Crystal record: V3W4N7 (P3m1)

The starting structure is that of WN (P-6m2), with 3/7 of the W replaced by V in one ordered arrangement.

We optimised the atoms and lattice with plane-wave r2SCAN in our DFT code, keeping the symmetry. For comparison we relaxed it with PBEsol (our DFT code) and the machine-learned potential SevenNet-0.

Computing times, on virtual CPUs of a shared Intel Xeon (Granite Rapids) server
Method | k-points | One run
r2SCAN (our DFT code) | 13×13×2 | 1.7 min on 2 CPUs
r2SCAN (VASP) | 13×13×2 | not given
PBEsol (our DFT code) | 13×13×2 | 1.7 min on 1 CPU
r2SCAN (our DFT code, second run) | 13×13×2 | 74 s on 1 CPU
SevenNet-0 | n/a | under 1 s on 1 CPU
One run is the wall time to compute the 14-atom cell from scratch, at fixed geometry with those k-points, plus any analysis of its bands, orbitals and charges, which differs between methods.

The density of states is a broadened average over interpolated bands, and can be 20% or more from the value at the Fermi level itself.

The crystal is trigonal (P3m1). Its primitive cell in POSCAR format:
V3W4N7
1.0
2.8141 0 0
-1.4071 2.4371 0
0 0 19.4056
N V W
7 3 4
Direct
0.6667 0.3333 0.99
0.6667 0.3333 0.1349
0.6667 0.3333 0.2912
0.6667 0.3333 0.4374
0.6667 0.3333 0.5749
0.6667 0.3333 0.7176
0.6667 0.3333 0.854
0 0 0.5049
0 0 0.7876
0 0 0.9213
0 0 0.0626
0 0 0.2133
0 0 0.3641
0 0 0.6462

Formation energy (eV/atom): r2SCAN gives −0.716, PBEsol gives −0.790, SevenNet-0 gives −0.595
Bulk modulus (GPa): PBEsol gives 381, SevenNet-0 gives 290
Density of states within 0.4 eV of E_F (states/eV per atom): r2SCAN gives 0.42, PBEsol gives 0.42
Shear modulus (GPa): PBEsol gives 235, SevenNet-0 gives 94

At 0 K, PBEsol finds no imaginary vibration at the zone centre, though SevenNet-0 finds it unstable, with imaginary vibration in a supercell of 56 atoms (down to 48i cm⁻¹).